Relaxed structures: Al4PAs2Sb

The amount of Ge in Al4PAs2Sb was varied, by putting it in place of one As atom (site 1 of 2) in cells of 32 and 16 atoms. In each cell the atoms and the lattice relaxed.

Ge substituting for As (site 1 of 2) in Al4PAs2Sb (Pm), 12.5% Ge, relaxed in PBEsol (VASP):
32
Lattice="-7.084 -6.7027 0 -7.0813 6.694 0 -0.0014 -6.6984 -7.9932" pbc="T T T"
As -1.102 -7.538 -7.984
Al -5.891 -6.584 -7.954
Al -8.065 -3.287 -7.985
Ge -4.79 -7.525 -5.995
Al -9.456 -6.909 -5.995
Al -2.433 -6.897 -5.995
Sb -9.508 -4.263 -5.995
Sb -2.39 -4.234 -5.995
Al -11.982 -3.271 -5.995
Al -4.879 -3.315 -5.995
As -4.771 -0.833 -5.995
As -8.192 -7.54 -3.972
Al -5.891 -6.584 -4.036
P -12.958 -4.215 -3.996
P -5.888 -4.168 -3.985
Al -8.065 -3.287 -4.005
Al -0.956 -3.28 -3.997
As -8.183 -0.843 -4.006
Al -5.895 0.088 -3.989
Sb -9.495 -4.237 -1.992
Al -11.975 -3.299 -2.009
Al -4.892 -3.294 -1.988
As -11.871 -0.825 -2.011
As -4.789 -0.82 -1.985
Al -9.484 -0.192 -2.015
Al -2.402 -0.188 -1.982
Sb -9.494 2.461 -2.004
P -5.875 -4.211 0
Al -8.039 -3.284 0
As -8.19 -0.842 -0.025
Al -12.978 0.083 -0.008
P -5.887 2.531 -0.012

Ge substituting for As (site 1 of 2) in Al4PAs2Sb (Pm), 25% Ge, relaxed in PBEsol (VASP):
16
Lattice="0.0006 -6.7472 -3.9612 -0.0006 6.7472 -3.9612 7.1028 0.0023 3.9612" pbc="T T T"
As 2.313 -0.829 -5.942
P 1.181 -4.224 -3.96
P 1.18 2.523 -3.962
As 6.021 -0.842 -3.946
Al 1.206 0.121 -3.918
Sb 4.652 -4.299 -1.981
Al 2.174 -3.299 -1.981
Ge 2.343 -0.864 -1.981
Al 4.691 -0.176 -1.981
Sb 4.676 2.488 -1.981
Al 2.185 3.43 -1.981
Al 6.126 -3.286 -0.014
As 6.021 -0.842 -0.015
Al 1.206 0.121 -0.044
Al 6.125 3.461 0.014
Al 4.721 -0.208 1.981
